Computed properties of CdAsP (R3m)

CdAsP was modelled from HgAsP (R3m) by replacing Hg by Cd.

How was it computed?
The geometry is from PBEsol (VASP, 450 eV cutoff) under symmetry constraints. Values from the machine-learned potential PET-OMAD-S follow a separate relaxation.

Computing times, on virtual CPUs of a shared Intel Xeon server
Method | k-points | One run
PBEsol (VASP) | 14×14×14 | 60 s on 1 CPU
TM (VASP) | 14×14×14 | 4.4 min on 1 CPU
HSE06 (VASP) | 14×14×14 | 29 min on 16 CPUs
RPA@r2SCAN (VASP) | n/a | 36 min on 16 CPUs
PET-OMAD-S | n/a | under 1 s on 1 CPU
One run is the wall time to compute the 3-atom cell from scratch, at fixed geometry with those k-points, plus any analysis of its bands, orbitals and charges, which differs between methods. HSE06 (VASP) takes its exact exchange from every second k-point along each axis. The RPA's time for a cell covers about twenty starts of its program, on the primitive cell and several k-meshes, which count as one run.

The cell's proportions changed by 31% as it relaxed. The formation energy's elemental references include orthorhombic P.

Where are the atoms?
The crystal is trigonal (R3m). Its primitive cell in extended XYZ format, in Å:
3
Lattice="3.5082 0 0 -1.7541 -3.0382 0 0 2.0255 -5.6437" pbc="T T T"
P 0 0 -3.622
As 0 -2.025 -2.239
Cd 1.754 -1.013 -5.603

Cd has 3 As at 3.05 and 3 P at 2.83 Å.

What does the calculation predict?
Property | PBEsol | PET-OMAD-S
Formation energy (eV/atom) | 0.148 | 0.153
Volume per atom (Å³) | 20.05 | 20.09
Bulk modulus (GPa) | 50 | n/a
Shear modulus (GPa) | 11 | n/a
Debye temperature from elasticity (K) | 169 | n/a
Highest TO phonon at Γ (cm⁻¹) | 317 | 287

It has no band gap in PBEsol. It has none in HSE06 either. r2SCAN in the program VASP has no result, as its relaxation didn't settle in 14 steps.

What is known of its stability?
At 0 K, PBEsol finds no imaginary vibration at the zone centre, though PET-OMAD-S finds almost no stiffness against one strain. In PBEsol it is unstable against its elements. The RPA's numerical error is about 5 meV per atom in a crystal with a clear gap and 15 in one without, or at times three times that, so it doesn't resolve smaller differences. In RPA@r2SCAN (VASP), at the PBEsol geometry and so with some strain energy, this crystal's formation energy from the elements is 0.176 eV/atom.